Crystal record: Ga2TeSe (Fmmm)

The starting structure is that of InTe (I4/mcm), with half of the Te replaced by Se and In replaced by Ga in one ordered arrangement.

Structure relaxed by PBE in the program GPAW. Also run on that structure: the hybrid r2SCAN0 (VASP) and r2SCAN (GPAW). Relaxed separately: the machine-learned potential PET-OMAD-S.

Computing times, on virtual CPUs of a shared server
Method | k-points | One run
PBE (GPAW) | 5×5×5 | 72 s on 2 CPUs
r2SCAN (GPAW) | 5×5×5 | 4.5 min on 2 CPUs
r2SCAN0 (VASP) | 3×3×3 | not given
PET-OMAD-S | n/a | under 1 s on 1 CPU
One run is the wall time to compute the 8-atom cell from scratch, at fixed geometry with those k-points, plus any analysis of its bands, orbitals and charges, which differs between methods.

A machine-learned potential finds that this structure, once disturbed, distorts and gains at least 12 meV per atom. The r2SCAN0 k-mesh misses a band edge, which was reached by a step of 0.63 eV along the PBE bands. Spin-orbit coupling is left out of the properties listed below, though the crystal holds Te.

data_Ga2TeSe
_symmetry_space_group_name_H-M 'Fmmm'
_symmetry_Int_Tables_number 69
_cell_length_a 6.564
_cell_length_b 11.33
_cell_length_c 11.435
_cell_angle_alpha 90
_cell_angle_beta 90
_cell_angle_gamma 90
loop_
_atom_site_label
_atom_site_fract_x
_atom_site_fract_y
_atom_site_fract_z
Ga1 0.25 0.25 0.25
Ga2 0.2623 0 0
Se1 0 0.3307 0
Te1 0 0 0.1783

At 0 K, PET-OMAD-S finds it unstable, with imaginary vibration at the zone centre (down to 44i cm⁻¹).

Property | PBE | r2SCAN0 | PET-OMAD-S | r2SCAN
Band gap (eV) | 0.05 | 1.26 | n/a | 0.23
Formation energy (eV/atom) | −0.333 | n/a | −0.296 | n/a
Volume per atom (Å³) | 26.57 | n/a | 24.40 | n/a

The PBE gap is so narrow that the bands may be crossed or inverted.